Relaxed structures: Ge2SSe3

One point defect at a time was put into Ge2SSe3: Se vacancy (site 2 of 2); S-on-Se antisite (site 2 of 2); Se interstitial. The perfect cell has 48 atoms. Its lattice was held, and the atoms relaxed.

A neutral Se vacancy (site 2 of 2) in Ge2SSe3 (C2), 48-atom cell, relaxed in r2SCAN:
47
Lattice="11.6937 0 0.0206 0 -11.8948 0 -5.6459 5.9474 -9.4119" pbc="T T T"
Se 0.195 -3.793 -9.376
S -2.741 5.419 -9.376
S 3.135 5.399 -9.345
Se 0.203 1.726 -9.006
Ge 4.575 0.701 -8.253
Ge -1.341 -5.168 -8.212
Ge 4.563 -5.201 -8.205
Ge -1.4 0.281 -7.942
Se 0.046 -6.711 -7.061
Se -2.732 -3.603 -7.09
Se 3.167 2.218 -7.094
Se 5.984 -6.699 -7.049
Se 3.158 -3.727 -6.996
Se 5.986 -0.759 -7.047
Se -2.71 2.063 -6.996
Ge -1.413 -1.835 -6.163
Ge -1.322 3.633 -5.888
Ge 4.573 3.687 -5.886
Ge 4.566 -2.216 -5.839
S 0.139 -3.134 -5.128
Se -2.819 -6.835 -4.726
Se 3.044 -6.808 -4.739
S 5.955 -3.528 -4.661
Se 3.121 -0.74 -4.68
S 0.12 2.377 -4.726
S 5.945 2.379 -4.696
Se 8.785 -0.744 -4.625
Ge 1.526 -8.202 -3.573
Ge 1.5 -2.121 -3.648
Ge 7.346 -8.218 -3.533
Ge 7.362 -2.263 -3.469
Se 2.863 -3.718 -2.497
Se 2.919 -9.687 -2.368
Se 0.122 -6.688 -2.413
Se 0.091 -0.727 -2.358
Se 8.756 -9.676 -2.317
Se 5.942 -6.74 -2.326
Se 8.712 -3.757 -2.219
Se 5.957 -0.792 -2.238
Ge 1.501 -11.146 -1.156
Ge 1.54 -5.217 -1.202
Ge 7.366 -11.163 -1.102
Ge 7.357 -5.34 -1.054
Se 11.678 -9.733 0.007
S 2.843 -6.627 -0.023
S 8.877 -6.606 -0.01
Se 0.029 -3.826 -0.026

A neutral Se vacancy (site 2 of 2) in Ge2SSe3 (C2), 48-atom cell, relaxed in PBE:
47
Lattice="11.9054 0 0 0 -12.1503 0 -5.7314 6.0752 -9.5058" pbc="T T T"
Se 0.214 -3.908 -9.501
S -2.784 5.557 -9.477
S 3.205 5.533 -9.45
Se 0.251 1.737 -9.07
Ge -1.35 -5.28 -8.311
Ge 4.652 -5.31 -8.298
Ge 4.676 0.719 -8.346
Ge -1.41 0.295 -8.023
Se -2.745 -3.669 -7.193
Se 3.245 2.254 -7.172
Se 0.033 -6.855 -7.134
Se 6.077 -6.845 -7.132
Se 3.236 -3.801 -7.082
Se 6.094 -0.779 -7.131
Se -2.727 2.099 -7.055
Ge -1.426 -1.873 -6.24
Ge 4.654 3.768 -5.958
Ge 4.66 -2.264 -5.912
Ge -1.341 3.716 -5.944
S 0.181 -3.161 -5.227
Se -2.867 -7.002 -4.765
Se 3.103 -6.968 -4.792
S 0.131 2.461 -4.771
S 6.055 2.459 -4.756
S 6.073 -3.589 -4.73
Se 3.221 -0.774 -4.702
Se 8.952 -0.786 -4.699
Ge 1.537 -2.155 -3.7
Ge 1.56 -8.37 -3.605
Ge 7.485 -8.396 -3.575
Ge 7.502 -2.318 -3.524
Se 2.885 -3.808 -2.547
Se 2.956 -9.902 -2.4
Se 8.906 -9.895 -2.363
Se 0.137 -6.852 -2.415
Se 0.108 -0.739 -2.401
Se 6.07 -6.904 -2.338
Se 8.849 -3.844 -2.251
Se 6.088 -0.8 -2.304
Ge 1.522 -11.384 -1.177
Ge 1.557 -5.322 -1.219
Ge 7.505 -11.411 -1.139
Ge 7.493 -5.459 -1.068
Se 11.882 -9.966 -0.014
S 2.89 -6.735 -0.026
S 9.062 -6.724 -0.042
Se 0.026 -3.92 -0.022

A neutral S-on-Se antisite (site 2 of 2) in Ge2SSe3 (C2), 48-atom cell, relaxed in r2SCAN:
48
Lattice="11.6937 0 0.0206 0 -11.8948 0 -5.6459 5.9474 -9.4119" pbc="T T T"
Se 0.206 -3.811 -9.394
S 3.133 -0.585 -9.393
S -2.721 5.382 -9.402
S 3.129 5.38 -9.39
Se 0.205 2.085 -9.347
Ge -1.314 -5.214 -8.239
Ge 4.54 -5.22 -8.228
Ge -1.317 0.673 -8.209
Ge 4.539 0.719 -8.235
Se 0.09 -6.709 -7.059
Se -2.719 -3.711 -7.062
S -0.043 -0.771 -7.064
Se 5.95 -0.762 -7.051
Se 5.952 -6.707 -7.049
Se 3.135 -3.733 -7.035
Se -2.712 2.182 -7.029
Se 3.137 2.212 -7.044
Ge -1.32 -2.2 -5.898
Ge 4.54 -2.241 -5.855
Ge -1.305 3.688 -5.865
Ge 4.547 3.696 -5.86
S 0.106 -3.497 -4.759
Se -2.818 -6.796 -4.707
Se 3.032 -6.792 -4.701
S 5.947 -3.538 -4.686
Se 3.027 -0.824 -4.707
Se 8.862 -0.825 -4.678
S 0.11 2.398 -4.704
S 5.952 2.4 -4.691
Ge 1.511 -2.231 -3.556
Ge 1.518 -8.198 -3.541
Ge 7.358 -8.199 -3.526
Ge 7.36 -2.251 -3.518
Se 2.924 -9.685 -2.354
Se 0.115 -6.705 -2.35
Se 2.916 -3.73 -2.374
Se 8.767 -9.681 -2.338
Se 5.953 -6.711 -2.332
Se 8.761 -3.739 -2.328
Se 0.106 -0.759 -2.344
Se 5.956 -0.766 -2.318
Ge 1.524 -5.22 -1.165
Ge 1.516 0.726 -1.16
Ge 7.363 -5.239 -1.135
Ge 7.365 0.726 -1.141
Se 0.002 -9.761 -0.003
S 2.919 -6.535 0.002
Se 0.005 -3.819 -0.004

A neutral S-on-Se antisite (site 2 of 2) in Ge2SSe3 (C2), 48-atom cell, relaxed in PBE:
48
Lattice="11.9054 0 0 0 -12.1503 0 -5.7314 6.0752 -9.5058" pbc="T T T"
Se 0.226 -3.917 -9.502
S -2.756 5.524 -9.502
S 3.204 5.521 -9.499
Se 0.228 2.105 -9.444
Ge -1.321 -5.325 -8.327
Ge 4.638 -5.329 -8.324
Ge -1.328 0.688 -8.294
Ge 4.64 0.738 -8.332
Se 0.084 -6.859 -7.138
Se 6.052 -6.857 -7.138
Se -2.737 -3.794 -7.138
Se 3.221 -3.817 -7.117
S -0.055 -0.793 -7.146
Se 6.054 -0.783 -7.14
Se -2.731 2.221 -7.096
Se 3.223 2.251 -7.125
Ge -1.339 -2.243 -5.965
Ge 4.632 -2.287 -5.929
Ge -1.322 3.769 -5.927
Ge 4.636 3.777 -5.935
Se -2.862 -6.963 -4.753
Se 3.095 -6.957 -4.758
S 0.12 -3.54 -4.819
Se 3.103 -0.86 -4.754
S 0.121 2.478 -4.753
S 6.067 2.478 -4.754
S 6.065 -3.589 -4.75
Se 9.028 -0.862 -4.747
Ge 1.554 -8.37 -3.579
Ge 7.499 -8.374 -3.575
Ge 1.549 -2.273 -3.598
Ge 7.501 -2.298 -3.569
Se 2.962 -9.897 -2.386
Se 8.912 -9.896 -2.381
Se 0.138 -6.856 -2.373
Se 6.083 -6.863 -2.364
Se 2.953 -3.817 -2.409
Se 8.905 -3.824 -2.368
Se 0.13 -0.779 -2.372
Se 6.087 -0.786 -2.357
Ge 7.498 -5.352 -1.16
Ge 1.549 -5.328 -1.183
Ge 1.542 0.745 -1.178
Ge 7.499 0.742 -1.17
Se 0.001 -9.99 -0.002
S 2.968 -6.648 -0.003
S 8.949 -6.647 -0.005
Se 0.006 -3.918 -0.003

A neutral Se interstitial in Ge2SSe3 (C2), 48-atom cell, relaxed in r2SCAN:
49
Lattice="11.6937 0 0.0206 0 -11.8948 0 -5.6459 5.9474 -9.4119" pbc="T T T"
S 2.999 -0.392 -9.349
Se 6.016 2.219 -9.319
S -2.584 -0.324 -9.142
Ge -1.404 -5.404 -8.409
Ge 4.518 -5.276 -8.333
Ge 4.476 0.821 -8.176
Ge -1.311 1.254 -8.154
Se 0.213 -1.744 -7.581
Se 3.1 -3.766 -7.2
Se 0.076 -6.664 -7.075
Se 5.922 -6.681 -7.062
Se -2.842 -4.053 -7.128
Se 5.879 -0.743 -7.084
Se -2.865 2.637 -7.042
Se 3.099 2.283 -6.921
Se 0.136 0.336 -6.512
Ge -1.281 -2.692 -6.001
Ge 4.49 -2.302 -5.963
Ge 4.515 -8.097 -5.799
Ge -1.414 -7.932 -5.753
Se -2.668 -1.014 -5.017
S 5.936 -3.591 -4.831
Se 2.926 -0.978 -4.763
Se 2.983 -6.672 -4.663
S 5.938 2.529 -4.626
Se 8.803 -6.569 -4.492
S 0.003 -3.837 -4.542
S -0.073 2.641 -4.526
Ge 7.416 -2.271 -3.765
Ge 1.407 -2.388 -3.588
Ge 1.516 -8.083 -3.453
Ge 7.327 -8.08 -3.425
Se 6.038 -0.69 -2.673
Se 2.901 -9.72 -2.464
Se 0.035 -0.775 -2.508
Se 8.735 -3.68 -2.401
Se 8.769 -9.602 -2.311
Se 2.887 -3.713 -2.316
Se 5.886 -6.645 -2.213
Se 0.181 -6.716 -2.063
Ge 1.484 0.655 -1.311
Ge 7.398 0.658 -1.294
Ge 7.261 -5.036 -1.14
Ge 1.567 -5.145 -0.978
Se 5.701 -9.942 -0.242
Se 5.765 -3.466 -0.207
S 2.872 -0.725 -0.223
Se -0.001 -9.839 -0.106
S 8.751 -0.643 -0.076

A neutral Se interstitial in Ge2SSe3 (C2), 48-atom cell, relaxed in PBE:
49
Lattice="11.9054 0 0 0 -12.1503 0 -5.7314 6.0752 -9.5058" pbc="T T T"
S 3.065 -0.38 -9.472
Se 6.158 2.223 -9.432
S -2.597 -0.331 -9.247
Ge -1.416 -5.502 -8.48
Ge 4.608 -5.369 -8.421
Ge 4.573 0.829 -8.282
Ge -1.313 1.271 -8.257
Se 0.22 -1.783 -7.661
Se 3.182 -3.836 -7.262
Se 0.08 -6.812 -7.161
Se 6.008 -6.836 -7.158
Se -2.864 -4.146 -7.163
Se 5.977 -0.763 -7.17
Se -2.889 2.692 -7.159
Se 3.18 2.308 -7.01
Se 0.13 0.328 -6.579
Ge -1.284 -2.742 -6.051
Ge 4.581 -2.336 -6.022
Ge 4.596 -8.286 -5.879
Ge -1.434 -8.111 -5.843
Se -2.679 -1.033 -5.058
S 6.068 -3.618 -4.89
Se 2.985 -1.013 -4.797
Se 3.035 -6.861 -4.722
S 6.056 2.603 -4.693
Se 8.967 -6.728 -4.595
S 0.012 -3.895 -4.572
S -0.08 2.691 -4.604
Ge 7.578 -2.293 -3.815
Ge 1.445 -2.441 -3.608
Ge 1.541 -8.291 -3.507
Ge 7.469 -8.242 -3.491
Se 6.179 -0.698 -2.696
Se 2.935 -9.955 -2.501
Se 8.893 -3.777 -2.471
Se 0.055 -0.806 -2.518
Se 8.913 -9.783 -2.343
Se 6.015 -6.78 -2.27
Se 2.935 -3.795 -2.321
Se 0.212 -6.883 -2.098
Ge 1.505 0.666 -1.315
Ge 7.522 0.716 -1.311
Ge 7.398 -5.14 -1.186
Ge 1.608 -5.281 -0.996
Se 5.783 -10.134 -0.24
Se 5.865 -3.564 -0.242
S 2.919 -0.709 -0.203
Se -0.002 -10.06 -0.1
S 8.896 -0.6 -0.088
